Relaxed structures: TiTa2Si6

Films of TiTa2Si6 with (001) faces were cut to different thicknesses. Each has the bulk's composition, and bare surfaces. Indices refer to the conventional cell of the ordered crystal (C222). On the hexagonal axes of the simpler crystal in which Ti and Ta aren't told apart, (001) is of the type {0001}. The in-plane lattice was held at the bulk's, and all atoms relaxed.

The (001) surface of TiTa2Si6 (C222), 6.6 Å film, relaxed in PBE (VASP):
9
Lattice="4.7831 0 0 -2.3787 4.1348 0 0 0 17.4078" pbc="T T F"
Si 0.026 1.403 6.468
Si 2.378 2.732 6.468
Ta 2.392 0 6.586
Si 1.117 0.643 8.704
Ti -1.189 2.067 8.704
Si 1.287 3.492 8.704
Ta 1.202 2.067 10.822
Si 3.557 0.682 10.94
Si -1.152 3.452 10.94

The (001) surface of TiTa2Si6 (C222), 13.2 Å film, relaxed in PBE (VASP):
18
Lattice="4.7831 0 0 -2.3787 4.1348 0 0 0 24.0044" pbc="T T F"
Si 0.013 1.417 6.456
Si 2.392 2.718 6.456
Ta 2.392 0 6.564
Si 1.124 0.631 8.686
Ti -1.189 2.067 8.7
Si 1.281 3.504 8.686
Si 3.624 0.677 10.88
Ta 1.202 2.067 10.899
Si -1.219 3.458 10.88
Ta 2.392 0 13.105
Si -0.002 1.342 13.125
Si 2.407 2.793 13.125
Si 1.11 0.654 15.318
Ti -1.189 2.067 15.304
Si 1.294 3.48 15.318
Ta 1.202 2.067 17.441
Si 3.552 0.701 17.548
Si -1.148 3.434 17.548

The (001) surface of TiTa2Si6 (C222), 19.8 Å film, relaxed in PBE (VASP):
27
Lattice="4.7831 0 0 -2.3787 4.1348 0 0 0 30.6011" pbc="T T F"
Si 0.009 1.421 6.456
Si 2.395 2.714 6.456
Ta 2.392 0 6.561
Si 1.124 0.631 8.684
Ti -1.189 2.067 8.703
Si 1.28 3.504 8.684
Si 3.624 0.676 10.878
Ta 1.202 2.067 10.898
Si -1.22 3.459 10.878
Ta 2.392 0 13.097
Si -0.01 1.342 13.118
Si 2.414 2.793 13.118
Si 1.123 0.646 15.301
Ti -1.189 2.067 15.301
Si 1.282 3.489 15.301
Si 3.628 0.683 17.483
Ta 1.202 2.067 17.505
Si -1.223 3.452 17.483
Ta 2.392 0 19.703
Si -0.002 1.342 19.723
Si 2.406 2.793 19.723
Si 1.111 0.655 21.917
Ti -1.189 2.067 21.899
Si 1.294 3.48 21.917
Ta 1.202 2.067 24.04
Si 3.55 0.707 24.145
Si -1.146 3.428 24.145
